Relaxed structures: Rh2GeAs

In Rh2GeAs, every Ge atom was replaced by Si, Ga or Pb. Each began in the structure of Rh2GeAs, and the atoms and the lattice relaxed within its symmetry.

Rh2GeAs (Pmc21), relaxed in PBEsol:
{"group": "Pmc2_1", "cell": {"a": 3.564, "b": 6.124, "c": 5.523}, "sites": [["As", "2b", 0.5, 0.1704, 0.3097], ["Ge", "2a", 0, 0.3357, 0.6918], ["Rh", "2a", 0, 0.0505, 0.0005], ["Rh", "2b", 0.5, 0.4479, 0.9954]]}

Rh2GeAs (Pmc21), relaxed in HSE06:
{"group": "Pmc2_1", "cell": {"a": 3.548, "b": 6.134, "c": 5.534}, "sites": [["As", "2b", 0.5, 0.1724, 0.3112], ["Ge", "2a", 0, 0.3346, 0.6917], ["Rh", "2a", 0, 0.0483, 0.9969], ["Rh", "2b", 0.5, 0.4491, 0.9977]]}

Rh2GeAs (Pmc21), relaxed in HSE12:
{"group": "Pmc2_1", "cell": {"a": 3.537, "b": 6.122, "c": 5.525}, "sites": [["As", "2b", 0.5, 0.173, 0.3118], ["Ge", "2a", 0, 0.3343, 0.6913], ["Rh", "2a", 0, 0.0481, 0.9965], ["Rh", "2b", 0.5, 0.4491, 0.9978]]}

Rh2SiAs (Pmc21), relaxed in PBEsol:
{"group": "Pmc2_1", "cell": {"a": 3.5, "b": 6.061, "c": 5.459}, "sites": [["As", "2b", 0.5, 0.1719, 0.3141], ["Rh", "2a", 0, 0.0556, 0.9978], ["Rh", "2b", 0.5, 0.4521, 0.9951], ["Si", "2a", 0, 0.3342, 0.6904]]}

Rh2SiAs (Pmc21), relaxed in HSE06:
{"group": "Pmc2_1", "cell": {"a": 3.487, "b": 6.064, "c": 5.464}, "sites": [["As", "2b", 0.5, 0.1731, 0.315], ["Rh", "2a", 0, 0.055, 0.9945], ["Rh", "2b", 0.5, 0.4544, 0.9983], ["Si", "2a", 0, 0.3332, 0.6896]]}

Rh2SiAs (Pmc21), relaxed in HSE12:
{"group": "Pmc2_1", "cell": {"a": 3.476, "b": 6.054, "c": 5.456}, "sites": [["As", "2b", 0.5, 0.1735, 0.3155], ["Rh", "2a", 0, 0.0548, 0.9942], ["Rh", "2b", 0.5, 0.4544, 0.9985], ["Si", "2a", 0, 0.3328, 0.6892]]}

Rh2GaAs (Pmc21), relaxed in PBEsol:
{"group": "Pmc2_1", "cell": {"a": 3.339, "b": 6.331, "c": 5.662}, "sites": [["As", "2b", 0.5, 0.185, 0.3103], ["Ga", "2a", 0, 0.3205, 0.694], ["Rh", "2a", 0, 0.0447, 0.9997], ["Rh", "2b", 0.5, 0.4504, 0.9933]]}

Rh2GaAs (Pmc21), relaxed in HSE06:
{"group": "Pmc2_1", "cell": {"a": 3.375, "b": 6.322, "c": 5.666}, "sites": [["As", "2b", 0.5, 0.1861, 0.3135], ["Ga", "2a", 0, 0.324, 0.6966], ["Rh", "2a", 0, 0.0353, 0.99], ["Rh", "2b", 0.5, 0.449, 0.9973]]}

Rh2GaAs (Pmc21), relaxed in HSE12:
{"group": "Pmc2_1", "cell": {"a": 3.339, "b": 6.339, "c": 5.669}, "sites": [["As", "2b", 0.5, 0.1881, 0.3145], ["Ga", "2a", 0, 0.3215, 0.6961], ["Rh", "2a", 0, 0.0352, 0.9891], ["Rh", "2b", 0.5, 0.4487, 0.9977]]}

Rh2PbAs (Pmc21), relaxed in PBEsol:
{"group": "Pmc2_1", "cell": {"a": 3.699, "b": 6.788, "c": 5.665}, "sites": [["As", "2b", 0.5, 0.135, 0.288], ["Pb", "2a", 0, 0.3447, 0.6844], ["Rh", "2a", 0, 0.0328, 0.9935], ["Rh", "2b", 0.5, 0.4011, 0.0315]]}

Rh2PbAs (Pmc21), relaxed in HSE06:
{"group": "Pmc2_1", "cell": {"a": 3.684, "b": 6.782, "c": 5.705}, "sites": [["As", "2b", 0.5, 0.1374, 0.2896], ["Pb", "2a", 0, 0.3459, 0.6863], ["Rh", "2a", 0, 0.029, 0.9886], ["Rh", "2b", 0.5, 0.3989, 0.0328]]}

Rh2PbAs (Pmc21), relaxed in HSE12:
{"group": "Pmc2_1", "cell": {"a": 3.673, "b": 6.759, "c": 5.703}, "sites": [["As", "2b", 0.5, 0.1382, 0.2906], ["Pb", "2a", 0, 0.3461, 0.6864], ["Rh", "2a", 0, 0.0285, 0.9879], ["Rh", "2b", 0.5, 0.3986, 0.0325]]}

Rh2PbAs (Pmc21), held on the lattice of Rh2GeAs, relaxed in r2SCAN:
{"group": "Pmc2_1", "cell": {"a": 3.577, "b": 6.172, "c": 5.555}, "sites": [["As", "2b", 0.5, 0.1526, 0.3058], ["Pb", "2a", 0, 0.3443, 0.6791], ["Rh", "2a", 0, 0.0437, 0.0051], ["Rh", "2b", 0.5, 0.4102, 0.0073]]}

Rh2PbAs (Pmc21), held on the lattice of Rh2GeAs, relaxed in PBEsol:
{"group": "Pmc2_1", "cell": {"a": 3.564, "b": 6.124, "c": 5.523}, "sites": [["As", "2b", 0.5, 0.1509, 0.3078], ["Pb", "2a", 0, 0.3451, 0.6764], ["Rh", "2a", 0, 0.0463, 0.0077], ["Rh", "2b", 0.5, 0.4083, 0.0055]]}

Rh2PbAs (Pmc21), held on the lattice of Rh2GeAs, relaxed in HSE06:
{"group": "Pmc2_1", "cell": {"a": 3.548, "b": 6.135, "c": 5.533}, "sites": [["As", "2b", 0.5, 0.1526, 0.3072], ["Pb", "2a", 0, 0.3453, 0.6791], ["Rh", "2a", 0, 0.0419, 0.0028], ["Rh", "2b", 0.5, 0.4082, 0.0083]]}

Rh2PbAs (Pmc21), held on the lattice of Rh2GeAs, relaxed in HSE12:
{"group": "Pmc2_1", "cell": {"a": 3.537, "b": 6.122, "c": 5.526}, "sites": [["As", "2b", 0.5, 0.1533, 0.3074], ["Pb", "2a", 0, 0.3452, 0.6793], ["Rh", "2a", 0, 0.0413, 0.0021], ["Rh", "2b", 0.5, 0.4082, 0.0085]]}
